Relaxed structures: Sr4Bi2O

In Sr4Bi2O, one O atom in 4 was replaced by H or S. All runs used one cell of 28 atoms, in which the atoms and the lattice relaxed.

Sr4Bi2O (P21/m), relaxed in r2SCAN (our DFT code):
{"group": "P2_1/m", "cell": {"a": 7.067, "b": 7.401, "c": 9.9, "beta": 110.64}, "sites": [["Bi", "2e", 0.1967, 0.25, 0.4179], ["Bi", "2e", 0.3075, 0.25, 0.966], ["O", "2e", 0.2828, 0.75, 0.2092], ["Sr", "2e", 0.0715, 0.75, 0.3448], ["Sr", "2e", 0.1279, 0.75, 0.9531], ["Sr", "4f", 0.4963, 0.0099, 0.7331]]}

Sr4Bi2O (P21/m), relaxed in r2SCAN+D3(BJ) (our DFT code):
{"group": "P2_1/m", "cell": {"a": 6.996, "b": 7.329, "c": 9.86, "beta": 110.74}, "sites": [["Bi", "2e", 0.222, 0.75, 0.4171], ["Bi", "2e", 0.3407, 0.25, 0.0342], ["O", "2e", 0.0753, 0.75, 0.7902], ["Sr", "2e", 0.1761, 0.75, 0.0471], ["Sr", "2e", 0.2722, 0.25, 0.3461], ["Sr", "4f", 0.2399, 0.5084, 0.7324]]}

Sr4Bi2O (P21/m), relaxed in optB88-vdW (CP2K):
{"group": "P2_1/m", "cell": {"a": 7.069, "b": 7.384, "c": 9.965, "beta": 110.73}, "sites": [["Bi", "2e", 0.2225, 0.75, 0.4168], ["Bi", "2e", 0.3404, 0.25, 0.0339], ["O", "2e", 0.0753, 0.75, 0.7904], ["Sr", "2e", 0.1759, 0.75, 0.0465], ["Sr", "2e", 0.2716, 0.25, 0.3458], ["Sr", "4f", 0.2394, 0.5083, 0.7313]]}

H substituting for O in Sr4Bi2O (P21/m), 1 in 4, spin-polarized, relaxed in r2SCAN (our DFT code):
28
Lattice="-3.4449 0 9.2013 7.0889 -7.4128 0.0199 7.0889 7.4128 0.0199" pbc="T T T"
Bi 4.729 1.853 0.387
Bi 12.022 1.853 0.429
Sr 6.032 -1.915 0.459
Sr 6.032 5.621 0.459
H 1.297 1.853 1.916
O 8.347 1.853 1.891
Sr 2.72 0.014 2.482
Sr 9.713 0.092 2.458
Sr 9.713 3.614 2.458
Sr 2.72 3.693 2.482
Sr 6.434 1.853 3.269
Sr 6.364 -5.56 3.418
Bi 7.054 -1.897 3.849
Bi 7.054 5.604 3.849
Bi 3.58 -5.56 5.348
Bi 3.573 1.853 5.31
Sr 4.332 -1.887 6.038
Sr 4.332 5.593 6.038
Sr 0.978 -3.649 6.761
Sr 8.103 -3.633 6.778
Sr 1.014 -0.073 6.759
Sr 8.067 -0.057 6.781
O 2.379 -1.875 7.296
O 9.468 -1.831 7.316
Sr 4.766 -5.56 8.591
Sr 4.651 1.853 8.742
Bi 5.937 -1.87 8.917
Bi -1.152 -1.836 8.897

H substituting for O in Sr4Bi2O (P21/m), 1 in 4, spin-polarized, relaxed in PBEsol (our DFT code):
28
Lattice="-3.4293 0 9.1401 6.9642 -7.325 -0.0149 6.9642 7.325 -0.0149" pbc="T T T"
Bi 4.621 1.831 0.338
Bi 11.773 1.831 0.342
Sr 5.91 -1.882 0.433
Sr 5.91 5.544 0.433
H 1.271 1.831 1.898
O 8.208 1.831 1.856
Sr 9.567 0.07 2.417
Sr 9.567 3.593 2.417
Sr 2.686 -0.005 2.468
Sr 2.686 3.667 2.468
Sr 6.304 1.831 3.178
Sr 6.247 -5.494 3.315
Bi 6.91 -1.875 3.777
Bi 6.91 5.538 3.777
Bi 3.548 -5.494 5.311
Bi 3.523 1.831 5.273
Sr 4.2 -1.856 5.939
Sr 4.2 5.518 5.939
Sr 7.905 -3.591 6.665
Sr 0.941 -0.071 6.68
Sr 7.871 -0.058 6.668
Sr 7.871 3.72 6.668
O 2.28 -1.852 7.224
O 9.244 -1.811 7.209
Sr 4.63 -5.494 8.533
Sr 4.544 1.831 8.667
Bi -1.172 -1.814 8.825
Bi 5.793 -1.848 8.81

H substituting for O in Sr4Bi2O (P21/m), 1 in 4, spin-polarized, relaxed in r2SCAN+D3(BJ) (our DFT code):
28
Lattice="-3.4353 0 9.1676 7.0284 -7.3463 0.0046 7.0284 7.3463 0.0046" pbc="T T T"
Sr 5.97 -1.891 0.448
Bi 4.693 1.837 0.38
Bi 11.917 1.837 0.397
Sr 5.97 5.564 0.448
H 1.278 1.837 1.909
O 8.287 1.837 1.866
Sr 9.646 0.08 2.431
Sr 9.646 3.593 2.431
Sr 2.696 0.011 2.474
Sr 2.696 3.662 2.474
Sr 6.388 1.837 3.244
Sr 6.302 -5.51 3.394
Bi 6.982 -1.883 3.812
Bi 6.982 5.556 3.812
Bi 3.526 -5.51 5.317
Bi 3.577 1.837 5.295
Sr 4.275 -1.874 5.99
Sr 4.275 5.547 5.99
Sr 8.01 -3.615 6.722
Sr 0.981 -0.058 6.717
Sr 7.959 -0.054 6.729
Sr 7.959 3.727 6.729
O 2.335 -1.86 7.255
O 9.363 -1.814 7.259
Sr 4.713 -5.51 8.541
Sr 4.605 1.837 8.692
Bi 5.862 -1.86 8.864
Bi -1.166 -1.813 8.859

S substituting for O in Sr4Bi2O (P21/m), 1 in 4, relaxed in r2SCAN (our DFT code):
28
Lattice="-3.5205 0 9.2622 7.2566 -7.4428 0.0257 7.2566 7.4428 0.0257" pbc="T T T"
Bi 4.945 1.861 0.356
Bi 12.105 1.861 0.377
Sr 6.303 -2.083 0.498
Sr 6.303 5.804 0.498
S 1.105 1.861 1.897
O 8.497 1.861 1.901
Sr 9.835 0.071 2.415
Sr 9.835 3.651 2.415
Sr 2.938 -0.031 2.512
Sr 2.938 3.752 2.512
Sr 6.582 1.861 3.248
Sr 6.165 -5.582 3.485
Bi 7.238 -1.877 3.962
Bi 7.238 5.598 3.962
Bi 10.682 1.861 5.342
Bi 3.845 1.861 5.416
Sr 4.46 -1.895 6.106
Sr 4.46 5.616 6.106
Sr 0.981 -3.628 6.844
Sr 1.195 -0.109 6.878
Sr 8.237 -0.093 6.87
Sr 1.195 3.831 6.878
O 2.494 -1.941 7.391
O 9.751 -1.781 7.417
Sr 4.819 -5.582 8.458
Sr 4.774 1.861 8.799
Bi 6.119 -1.926 8.937
Bi -1.138 -1.795 8.911

S substituting for O in Sr4Bi2O (P21/m), 1 in 4, relaxed in PBEsol (our DFT code):
28
Lattice="-3.5043 0 9.2191 7.0964 -7.3483 -0.0227 7.0964 7.3483 -0.0227" pbc="T T T"
Bi 4.81 1.837 0.313
Bi 11.843 1.837 0.292
Sr 6.14 -2.075 0.447
Sr 6.14 5.749 0.447
O 8.324 1.837 1.83
S 1.068 1.837 1.868
Sr 9.647 0.054 2.338
Sr 9.647 3.62 2.338
Sr 2.893 -0.036 2.502
Sr 2.893 3.71 2.502
Sr 6.449 1.837 3.184
Sr 6.035 -5.511 3.456
Bi 7.028 -1.866 3.867
Bi 7.028 5.54 3.867
Bi 10.398 1.837 5.24
Bi 3.767 1.837 5.369
Sr 4.294 -1.917 6.025
Sr 4.294 5.591 6.025
Sr 1.107 -0.1 6.803
Sr 7.948 -0.075 6.75
Sr 7.948 3.749 6.75
Sr 1.107 3.774 6.803
O 2.365 -1.935 7.315
O 9.461 -1.74 7.292
Sr 4.701 -5.511 8.363
Sr 4.619 1.837 8.709
Bi 5.938 -1.918 8.845
Bi -1.158 -1.756 8.867

S substituting for O in Sr4Bi2O (P21/m), 1 in 4, relaxed in r2SCAN+D3(BJ) (our DFT code):
28
Lattice="-3.5261 0 9.2564 7.1513 -7.3717 -0.0188 7.1513 7.3717 -0.0188" pbc="T T T"
Bi 4.875 1.843 0.316
Bi 11.933 1.843 0.3
Sr 6.184 -2.064 0.451
Sr 6.184 5.749 0.451
S 1.105 1.843 1.912
O 8.386 1.843 1.851
Sr 9.711 0.053 2.356
Sr 9.711 3.633 2.356
Sr 2.937 -0.043 2.505
Sr 2.937 3.729 2.505
Sr 6.495 1.843 3.207
Sr 6.071 -5.529 3.448
Bi 7.069 -1.863 3.886
Bi 7.069 5.549 3.886
Bi 3.347 -5.529 5.292
Bi 3.8 1.843 5.394
Sr 4.337 -1.908 6.054
Sr 4.337 5.593 6.054
Sr 1.114 -0.097 6.829
Sr 8.022 -0.077 6.785
Sr 1.114 3.782 6.829
Sr 8.022 3.762 6.785
O 2.386 -1.931 7.338
O 9.537 -1.754 7.32
Sr 4.722 -5.529 8.428
Sr 4.67 1.843 8.747
Bi 5.975 -1.917 8.88
Bi -1.176 -1.769 8.899

S substituting for O in Sr4Bi2O (P21/m), 1 in 4, relaxed in HSE06 (our DFT code):
28
Lattice="-3.5175 0 9.2565 7.2408 -7.465 0.022 7.2408 7.465 0.022" pbc="T T T"
Bi 4.916 1.866 0.341
Bi 12.074 1.866 0.363
Sr 6.284 -2.096 0.484
Sr 6.284 5.829 0.484
S 1.101 1.866 1.9
O 8.477 1.866 1.897
Sr 9.809 0.078 2.409
Sr 9.809 3.655 2.409
Sr 2.929 -0.027 2.516
Sr 2.929 3.759 2.516
Sr 6.565 1.866 3.228
Sr 6.147 -5.599 3.474
Bi 7.212 -1.883 3.949
Bi 7.212 5.615 3.949
Bi 3.419 -5.599 5.318
Bi 3.844 1.866 5.413
Sr 4.446 -1.914 6.11
Sr 4.446 5.646 6.11
Sr 0.972 -3.635 6.834
Sr 1.197 -0.116 6.868
Sr 8.213 -0.097 6.856
Sr 1.197 3.849 6.868
O 2.483 -1.95 7.379
O 9.723 -1.782 7.401
Sr 4.828 -5.599 8.459
Sr 4.758 1.866 8.797
Bi 6.112 -1.935 8.937
Bi -1.129 -1.798 8.915

S substituting for O in Sr4Bi2O (P21/m), 1 in 4, relaxed in optB88-vdW (CP2K):
28
Lattice="-3.5672 0 9.3723 7.1885 -7.4344 -0.0365 7.1885 7.4344 -0.0365" pbc="T T T"
Bi 4.898 1.859 0.297
Bi 12.012 1.859 0.27
Sr 6.195 -2.074 0.419
Sr 6.195 5.791 0.419
S 1.128 1.859 1.945
O 8.451 1.859 1.858
Sr 9.782 0.05 2.374
Sr 9.782 3.667 2.374
Sr 2.96 -0.048 2.555
Sr 2.96 3.765 2.555
Sr 6.54 1.859 3.219
Sr 6.118 -5.576 3.48
Bi 7.074 -1.877 3.899
Bi 7.074 5.594 3.899
Bi 3.363 -5.576 5.359
Bi 3.839 1.859 5.462
Sr 4.327 -1.959 6.118
Sr 4.327 5.676 6.118
Sr 8.009 -0.068 6.827
Sr 8.009 3.785 6.827
Sr 1.095 -0.096 6.883
Sr 1.095 3.813 6.883
O 2.355 -1.964 7.401
O 9.543 -1.753 7.365
Sr 4.749 -5.576 8.538
Sr 4.684 1.859 8.852
Bi 5.98 -1.937 8.978
Bi -1.208 -1.781 9.015
